Computed properties of Ta2VFe (P4/mmm)

The starting structure is a calculated one from the Alexandria database (agm001146633).

We optimised the atoms and lattice with plane-wave PBEsol in our DFT code, keeping the symmetry. We then ran r2SCAN (VASP) and LDA (VASP) on the result. For comparison we relaxed it with the machine-learned potential PET-OMat-S.

Computing times, on virtual CPUs of a shared AMD EPYC server
Method | k-points | One run
PBEsol (our DFT code) | 12×12×6 | 44 s on 1 CPU
LDA (VASP) | 12×12×6 | not given
r2SCAN (VASP) | 12×12×6 | not given
MGGAC (VASP) | 12×12×6 | not given
PET-OMat-S | n/a | under 1 s on 1 CPU
PBEsol+DMFT (w2dynamics) | 12×12×6 | not given
One run is the wall time to compute the 4-atom cell from scratch, at fixed geometry with those k-points, plus any analysis of its bands, orbitals and charges, which differs between methods. DMFT's k-points and times are for primitive cells, which can have fewer atoms, and one run covers its bands and all the iterations of its loop.

The density of states is a broadened average over interpolated bands, and can be 20% or more from the value at the Fermi level itself. Bulk Ta2VFe was computed with parallel spins. At its relaxed geometry under PBEsol, one antiparallel start ends within 15 meV per magnetic atom, so the true order is left open.

Formation energy (eV/atom): PBEsol gives −0.138, PET-OMat-S gives −0.119
Spin moment per atom (μB): PBEsol gives 0.05, r2SCAN gives 0.07, LDA gives 0.00
Volume per atom (Å³): PBEsol gives 14.48, PET-OMat-S gives 15.02
Bulk modulus (GPa): PBEsol gives 226, PET-OMat-S gives 194
Density of states at E_F (states/eV per atom): PBEsol gives 0.67, r2SCAN gives 0.69, LDA gives 0.72
Shear modulus (GPa): PBEsol gives 88, PET-OMat-S gives 66

It has no band gap in PBEsol, and the states at the Fermi level are mainly V d, Fe d and Ta d. r2SCAN-L in the program VASP has no result, as it failed a test of convergence. The hybrid HSE06 in our DFT code has no result, as its electronic state failed the program's own checks. Dynamical mean-field theory (PBEsol+DMFT in w2dynamics; U = 6.6 eV and J = 0.82 eV on Fe d; U = 4.9 eV and J = 0.64 eV on V d) describes the paramagnet at 600 K. Such results depend on U and J. The paramagnet is a Fermi liquid. It has a mass enhancement of 1.3 and no large unscreened d moment.

At 0 K, PBEsol finds no imaginary vibration at the zone centre.

The crystal is tetragonal (P4/mmm). Its primitive cell in POSCAR format:
Ta2VFe
1.0
3.0633 0 0
0 3.0633 0
0 0 6.1736
V Fe Ta
1 1 2
Direct
0.5 0.5 0
0.5 0.5 0.5
0 0 0.2553
0 0 0.7447